Relaxed structures: PtSn2

In PtSn2, one Sn atom in 16 was replaced by Sc, Zr or Re. All runs used one cell of 24 atoms, in which the atoms and the lattice relaxed.

Sc substituting for Sn in PtSn2 (Fm-3m), 1 in 16, relaxed in r2SCAN:
{"group": "F-43m", "cell": {"a": 12.92}, "sites": [["Pt", "16e", 0.1232, 0.1232, 0.1232], ["Pt", "16e", 0.1233, 0.1233, 0.6233], ["Sc", "4a", 0, 0, 0], ["Sn", "4b", 0, 0, 0.5], ["Sn", "4c", 0.25, 0.25, 0.25], ["Sn", "4d", 0.25, 0.25, 0.75], ["Sn", "24f", 0, 0, 0.2463], ["Sn", "24g", 0.0011, 0.25, 0.25]]}

Sc substituting for Sn in PtSn2 (Fm-3m), 1 in 16, relaxed in PBEsol:
{"group": "F-43m", "cell": {"a": 12.866}, "sites": [["Pt", "16e", 0.1232, 0.1232, 0.1232], ["Pt", "16e", 0.1234, 0.1234, 0.6234], ["Sc", "4a", 0, 0, 0], ["Sn", "4b", 0, 0, 0.5], ["Sn", "4c", 0.25, 0.25, 0.25], ["Sn", "4d", 0.25, 0.25, 0.75], ["Sn", "24f", 0, 0, 0.2462], ["Sn", "24g", 0.0009, 0.25, 0.25]]}

Sc substituting for Sn in PtSn2 (Fm-3m), 1 in 16, relaxed in HSE06:
{"group": "F-43m", "cell": {"a": 12.892}, "sites": [["Pt", "16e", 0.1232, 0.1232, 0.6232], ["Pt", "16e", 0.1233, 0.1233, 0.1233], ["Sc", "4a", 0, 0, 0], ["Sn", "4b", 0, 0, 0.5], ["Sn", "4c", 0.25, 0.25, 0.25], ["Sn", "4d", 0.25, 0.25, 0.75], ["Sn", "24f", 0, 0, 0.2464], ["Sn", "24g", 0.0012, 0.25, 0.25]]}

Zr substituting for Sn in PtSn2 (Fm-3m), 1 in 16, relaxed in r2SCAN:
{"group": "F-43m", "cell": {"a": 12.947}, "sites": [["Pt", "16e", 0.1217, 0.1217, 0.1217], ["Pt", "16e", 0.1232, 0.1232, 0.6232], ["Sn", "4b", 0, 0, 0.5], ["Sn", "4c", 0.25, 0.25, 0.25], ["Sn", "4d", 0.25, 0.25, 0.75], ["Sn", "24f", 0, 0, 0.2473], ["Sn", "24g", 0.0014, 0.25, 0.25], ["Zr", "4a", 0, 0, 0]]}

Zr substituting for Sn in PtSn2 (Fm-3m), 1 in 16, relaxed in PBEsol:
{"group": "F-43m", "cell": {"a": 12.888}, "sites": [["Pt", "16e", 0.1219, 0.1219, 0.1219], ["Pt", "16e", 0.1232, 0.1232, 0.6232], ["Sn", "4b", 0, 0, 0.5], ["Sn", "4c", 0.25, 0.25, 0.25], ["Sn", "4d", 0.25, 0.25, 0.75], ["Sn", "24f", 0, 0, 0.247], ["Sn", "24g", 0.0012, 0.25, 0.25], ["Zr", "4a", 0, 0, 0]]}

Zr substituting for Sn in PtSn2 (Fm-3m), 1 in 16, relaxed in HSE06:
{"group": "F-43m", "cell": {"a": 12.916}, "sites": [["Pt", "16e", 0.1219, 0.1219, 0.1219], ["Pt", "16e", 0.123, 0.123, 0.623], ["Sn", "4b", 0, 0, 0.5], ["Sn", "4c", 0.25, 0.25, 0.25], ["Sn", "4d", 0.25, 0.25, 0.75], ["Sn", "24f", 0, 0, 0.2471], ["Sn", "24g", 0.0014, 0.25, 0.25], ["Zr", "4a", 0, 0, 0]]}

Re substituting for Sn in PtSn2 (Fm-3m), 1 in 16, spin-polarized, relaxed in r2SCAN:
{"group": "F-43m", "cell": {"a": 12.892}, "sites": [["Pt", "16e", 0.1212, 0.1212, 0.1212], ["Pt", "16e", 0.1237, 0.1237, 0.6237], ["Re", "4a", 0, 0, 0], ["Sn", "4b", 0, 0, 0.5], ["Sn", "4c", 0.25, 0.25, 0.25], ["Sn", "4d", 0.25, 0.25, 0.75], ["Sn", "24f", 0, 0, 0.2445], ["Sn", "24g", 0.0003, 0.25, 0.25]]}

Re substituting for Sn in PtSn2 (Fm-3m), 1 in 16, spin-polarized, relaxed in PBEsol:
{"group": "F-43m", "cell": {"a": 12.838}, "sites": [["Pt", "16e", 0.1203, 0.1203, 0.1203], ["Pt", "16e", 0.1245, 0.1245, 0.6245], ["Re", "4a", 0, 0, 0], ["Sn", "4b", 0, 0, 0.5], ["Sn", "4c", 0.25, 0.25, 0.25], ["Sn", "4d", 0.25, 0.25, 0.75], ["Sn", "24f", 0, 0, 0.2442], ["Sn", "24g", 0.0006, 0.25, 0.25]]}

Re substituting for Sn in PtSn2 (Fm-3m), 1 in 16, spin-polarized, relaxed in HSE06 (doubtful):
{"group": "F-43m", "cell": {"a": 12.861}, "sites": [["Pt", "16e", 0.1235, 0.1235, 0.6235], ["Pt", "16e", 0.1239, 0.1239, 0.1239], ["Re", "4a", 0, 0, 0], ["Sn", "4b", 0, 0, 0.5], ["Sn", "4c", 0.25, 0.25, 0.25], ["Sn", "4d", 0.25, 0.25, 0.75], ["Sn", "24f", 0, 0, 0.2429], ["Sn", "24g", 0.0003, 0.25, 0.25]]}
